Monoclinic LiCuIn2F8 from first principles

This crystal was built from CuInF4 (P-1; itself made from CrF2 by substitution) by replacing 50% of the Cu by Li in an ordered pattern.

Quantum ESPRESSO relaxed the cell in PBEsol, with GBRV 1.5 ultrasoft PBEsol pseudopotentials, cutoffs of 50 Ry for the orbitals and 400 Ry for the density, and Gaussian smearing of 0.02 eV.

Computing times, on virtual CPUs of a shared server
Method | k-points | One run
PBEsol (Quantum ESPRESSO) | 5×5×5 | 2.6 min on 4 CPUs
MS2 (GPAW) | 5×5×5 | not given
HSE06 (VASP) | 3×3×3 | not given
One run is the wall time to compute the 12-atom cell from scratch, at fixed geometry with those k-points, plus any analysis of its bands, orbitals and charges, which differs between methods.

The crystal is monoclinic (C2/m). Its primitive cell in extended XYZ format, in Å:
12
Lattice="-0.3958 4.6877 -3.391 4.7029 -0.1171 -3.391 0.0968 -5.005 -3.2285" pbc="T T T"
F 3.569 -1.32 -8.457
F 3.732 -1.148 -5.025
F 2.993 1.195 -6.701
F 3.131 1.364 -3.391
F 1.411 -1.629 -3.31
F 1.176 3.207 -3.391
F 0.672 0.713 -4.985
F 0.835 0.886 -1.553
Li 0 0 0
Cu -0.15 -0.159 -3.31
In 2.082 2.21 -5.046
In 2.322 -2.644 -4.964

Li has 6 F at 1.97 to 2.16 Å; In has 6 F at 2.04 to 2.14 Å; Cu has 6 F at 2.06 to 2.27 Å.

Property | PBEsol
Formation energy (eV/atom) | −2.282
Volume per atom (Å³) | 13.00

It has no band gap in PBEsol.

The machine-learned potential PET-MAD-S 1.6 relaxes the crystal into a higher symmetry, or very nearly so. Its PBEsol energy of mixing from CuInF4 and LiInF4 in the C2/m structure is +9 meV/atom.